Relaxed structures: Ca2AuAg

One point defect at a time was put into Ca2AuAg: Ag vacancy; Au vacancy. The perfect cell has 32 atoms. Its lattice was held, and the atoms relaxed.

Ca2AuAg (Fm-3m), relaxed in r2SCAN:
{"group": "Fm-3m", "cell": {"a": 7.279}, "sites": [["Ag", "4a", 0, 0, 0], ["Au", "4b", 0, 0, 0.5], ["Ca", "8c", 0.25, 0.25, 0.25]]}

Ca2AuAg (Fm-3m), relaxed in PBEsol:
{"group": "Fm-3m", "cell": {"a": 7.201}, "sites": [["Ag", "4a", 0, 0, 0], ["Au", "4b", 0, 0, 0.5], ["Ca", "8c", 0.25, 0.25, 0.25]]}

Ca2AuAg (Fm-3m), relaxed in r2SCAN+SOC:
{"group": "Fm-3m", "cell": {"a": 7.26}, "sites": [["Ag", "4a", 0, 0, 0], ["Au", "4b", 0, 0, 0.5], ["Ca", "8c", 0.25, 0.25, 0.25]]}

A neutral Ag vacancy in Ca2AuAg (Fm-3m), 32-atom cell, relaxed in r2SCAN:
{"group": "Fm-3m", "cell": {"a": 14.557}, "sites": [["Ag", "4b", 0, 0, 0.5], ["Ag", "24d", 0, 0.25, 0.25], ["Au", "8c", 0.25, 0.25, 0.25], ["Au", "24e", 0, 0, 0.2503], ["Ca", "32f", 0.1245, 0.1245, 0.1245], ["Ca", "32f", 0.1256, 0.1256, 0.3744]]}

A neutral Ag vacancy in Ca2AuAg (Fm-3m), 32-atom cell, relaxed in PBEsol:
{"group": "Fm-3m", "cell": {"a": 14.403}, "sites": [["Ag", "4b", 0, 0, 0.5], ["Ag", "24d", 0, 0.25, 0.25], ["Au", "8c", 0.25, 0.25, 0.25], ["Au", "24e", 0, 0, 0.251], ["Ca", "32f", 0.1245, 0.1245, 0.1245], ["Ca", "32f", 0.1256, 0.1256, 0.3744]]}

A neutral Ag vacancy in Ca2AuAg (Fm-3m), 32-atom cell, relaxed in r2SCAN+SOC:
{"group": "Fm-3m", "cell": {"a": 14.521}, "sites": [["Ag", "4b", 0, 0, 0.5], ["Ag", "24d", 0, 0.25, 0.25], ["Au", "8c", 0.25, 0.25, 0.25], ["Au", "24e", 0, 0, 0.2506], ["Ca", "32f", 0.1244, 0.1244, 0.1244], ["Ca", "32f", 0.1256, 0.1256, 0.3744]]}

A neutral Au vacancy in Ca2AuAg (Fm-3m), 32-atom cell, relaxed in r2SCAN:
{"group": "Fm-3m", "cell": {"a": 14.557}, "sites": [["Ag", "8c", 0.25, 0.25, 0.25], ["Ag", "24e", 0, 0, 0.2492], ["Au", "4a", 0, 0, 0], ["Au", "24d", 0, 0.25, 0.25], ["Ca", "32f", 0.1252, 0.1252, 0.1252], ["Ca", "32f", 0.1265, 0.1265, 0.3735]]}

A neutral Au vacancy in Ca2AuAg (Fm-3m), 32-atom cell, relaxed in PBEsol:
{"group": "Fm-3m", "cell": {"a": 14.403}, "sites": [["Ag", "8c", 0.25, 0.25, 0.25], ["Ag", "24e", 0, 0, 0.2485], ["Au", "4a", 0, 0, 0], ["Au", "24d", 0, 0.25, 0.25], ["Ca", "32f", 0.1252, 0.1252, 0.1252], ["Ca", "32f", 0.1263, 0.1263, 0.3737]]}

A neutral Au vacancy in Ca2AuAg (Fm-3m), 32-atom cell, relaxed in r2SCAN+SOC:
{"group": "Fm-3m", "cell": {"a": 14.521}, "sites": [["Ag", "8c", 0.25, 0.25, 0.25], ["Ag", "24e", 0, 0, 0.2493], ["Au", "4a", 0, 0, 0], ["Au", "24d", 0, 0.25, 0.25], ["Ca", "32f", 0.1251, 0.1251, 0.1251], ["Ca", "32f", 0.1266, 0.1266, 0.3734]]}
